Relaxed structures: CsMg4SbBi2

In CsMg4SbBi2, every Bi atom was replaced by P or As. Each began in the structure of CsMg4SbBi2, and the atoms and the lattice relaxed within its symmetry.

CsMg4SbBi2 (P4/mmm), relaxed in PBEsol (VASP):
{"group": "P4/mmm", "cell": {"a": 4.757, "c": 11.359}, "sites": [["Bi", "2h", 0.5, 0.5, 0.1954], ["Cs", "1a", 0, 0, 0], ["Mg", "4i", 0, 0.5, 0.3402], ["Sb", "1b", 0, 0, 0.5]]}

CsMg4SbBi2 (P4/mmm), relaxed in LDA (GPAW):
{"group": "P4/mmm", "cell": {"a": 4.696, "c": 11.15}, "sites": [["Bi", "2h", 0.5, 0.5, 0.1933], ["Cs", "1a", 0, 0, 0], ["Mg", "4i", 0, 0.5, 0.3393], ["Sb", "1b", 0, 0, 0.5]]}

CsMg4SbBi2 (P4/mmm), relaxed in mBEEF (VASP):
{"group": "P4/mmm", "cell": {"a": 4.773, "c": 11.751}, "sites": [["Bi", "2h", 0.5, 0.5, 0.2077], ["Cs", "1a", 0, 0, 0], ["Mg", "4i", 0, 0.5, 0.3457], ["Sb", "1b", 0, 0, 0.5]]}

CsMg4SbBi2 (P4/mmm), relaxed in CAM-B3LYP (VASP):
{"group": "P4/mmm", "cell": {"a": 4.767, "c": 11.792}, "sites": [["Bi", "2h", 0.5, 0.5, 0.2118], ["Cs", "1a", 0, 0, 0], ["Mg", "4i", 0, 0.5, 0.3455], ["Sb", "1b", 0, 0, 0.5]]}

CsMg4SbP2 (P4/mmm), relaxed in PBEsol (VASP):
{"group": "P4/mmm", "cell": {"a": 4.471, "c": 10.833}, "sites": [["Cs", "1a", 0, 0, 0], ["Mg", "4i", 0, 0.5, 0.3279], ["P", "2h", 0.5, 0.5, 0.2134], ["Sb", "1b", 0, 0, 0.5]]}

CsMg4SbP2 (P4/mmm), relaxed in r2SCAN (VASP):
{"group": "P4/mmm", "cell": {"a": 4.491, "c": 10.996}, "sites": [["Cs", "1a", 0, 0, 0], ["Mg", "4i", 0, 0.5, 0.3308], ["P", "2h", 0.5, 0.5, 0.2207], ["Sb", "1b", 0, 0, 0.5]]}

CsMg4SbP2 (P4/mmm), relaxed in mBEEF (VASP):
{"group": "P4/mmm", "cell": {"a": 4.48, "c": 11.115}, "sites": [["Cs", "1a", 0, 0, 0], ["Mg", "4i", 0, 0.5, 0.3332], ["P", "2h", 0.5, 0.5, 0.2253], ["Sb", "1b", 0, 0, 0.5]]}

CsMg4SbP2 (P4/mmm), relaxed in CAM-B3LYP (VASP):
{"group": "P4/mmm", "cell": {"a": 4.479, "c": 11.123}, "sites": [["Cs", "1a", 0, 0, 0], ["Mg", "4i", 0, 0.5, 0.3332], ["P", "2h", 0.5, 0.5, 0.2261], ["Sb", "1b", 0, 0, 0.5]]}

CsMg4SbAs2 (P4/mmm), relaxed in PBEsol (VASP):
{"group": "P4/mmm", "cell": {"a": 4.539, "c": 10.959}, "sites": [["As", "2h", 0.5, 0.5, 0.2078], ["Cs", "1a", 0, 0, 0], ["Mg", "4i", 0, 0.5, 0.3308], ["Sb", "1b", 0, 0, 0.5]]}

CsMg4SbAs2 (P4/mmm), relaxed in r2SCAN (VASP):
{"group": "P4/mmm", "cell": {"a": 4.558, "c": 11.129}, "sites": [["As", "2h", 0.5, 0.5, 0.2157], ["Cs", "1a", 0, 0, 0], ["Mg", "4i", 0, 0.5, 0.3336], ["Sb", "1b", 0, 0, 0.5]]}

CsMg4SbAs2 (P4/mmm), relaxed in LDA (GPAW):
{"group": "P4/mmm", "cell": {"a": 4.48, "c": 10.743}, "sites": [["As", "2h", 0.5, 0.5, 0.205], ["Cs", "1a", 0, 0, 0], ["Mg", "4i", 0, 0.5, 0.3296], ["Sb", "1b", 0, 0, 0.5]]}

CsMg4SbAs2 (P4/mmm), relaxed in mBEEF (VASP):
{"group": "P4/mmm", "cell": {"a": 4.549, "c": 11.271}, "sites": [["As", "2h", 0.5, 0.5, 0.2201], ["Cs", "1a", 0, 0, 0], ["Mg", "4i", 0, 0.5, 0.3362], ["Sb", "1b", 0, 0, 0.5]]}

CsMg4SbAs2 (P4/mmm), relaxed in CAM-B3LYP (VASP):
{"group": "P4/mmm", "cell": {"a": 4.547, "c": 11.263}, "sites": [["As", "2h", 0.5, 0.5, 0.2216], ["Cs", "1a", 0, 0, 0], ["Mg", "4i", 0, 0.5, 0.3359], ["Sb", "1b", 0, 0, 0.5]]}
